Relaxed structures: SnGe4Si

Shear strain was applied to SnGe4Si between [100] and [010]. The strain is the decrease of the right angle between them, in hundredths of a radian. Indices refer to the conventional cell of the ordered crystal (C2). Only the atoms relaxed in the strained cells.

SnGe4Si (C2), +1.8% shear strain between [100] and [010], relaxed in PBEsol (VASP):
12
Lattice="4.1952 -4.2056 -0.0005 4.2716 4.2818 -0.0005 -0.0324 -0.0003 7.174" pbc="T T T"
Sn 2.23 0.825 0.045
Ge 4.93 -2.238 1.944
Si 7.757 0.063 1.897
Ge 5.079 2.391 1.854
Ge 2.264 -0.781 3.591
Ge 6.164 -0.728 3.569
Ge 4.207 0.817 3.583
Ge 3.48 -2.251 5.245
Si 0.675 -0.046 5.281
Ge 3.383 2.376 5.335
Sn 6.207 0.882 7.113
Ge 4.214 -0.854 7.171

SnGe4Si (C2), +3.6% shear strain between [100] and [010], relaxed in PBEsol (VASP):
12
Lattice="4.157 -4.1675 -0.0005 4.3098 4.3199 -0.0005 -0.0324 -0.0006 7.174" pbc="T T T"
Sn 2.23 0.83 0.037
Si 7.756 0.155 1.899
Ge 5.092 2.435 1.862
Ge 4.918 -2.194 1.951
Ge 2.26 -0.768 3.583
Ge 6.161 -0.664 3.562
Ge 4.196 0.855 3.58
Ge 3.469 -2.218 5.251
Si 0.672 -0.064 5.283
Ge 3.395 2.407 5.344
Sn 6.21 0.952 7.105
Ge 4.23 -0.815 7.167

SnGe4Si (C2), +5.4% shear strain between [100] and [010], relaxed in PBEsol (VASP):
12
Lattice="4.1189 -4.1294 -0.0005 4.348 4.358 -0.0005 -0.0324 -0.0009 7.174" pbc="T T T"
Sn 2.231 0.83 0.032
Si 7.754 0.251 1.904
Ge 5.102 2.481 1.87
Ge 4.907 -2.15 1.958
Ge 2.255 -0.756 3.576
Ge 6.157 -0.6 3.556
Ge 4.182 0.893 3.576
Ge 3.461 -2.186 5.255
Si 0.668 -0.083 5.286
Ge 3.406 2.436 5.354
Sn 6.215 1.026 7.097
Ge 4.253 -0.776 7.161
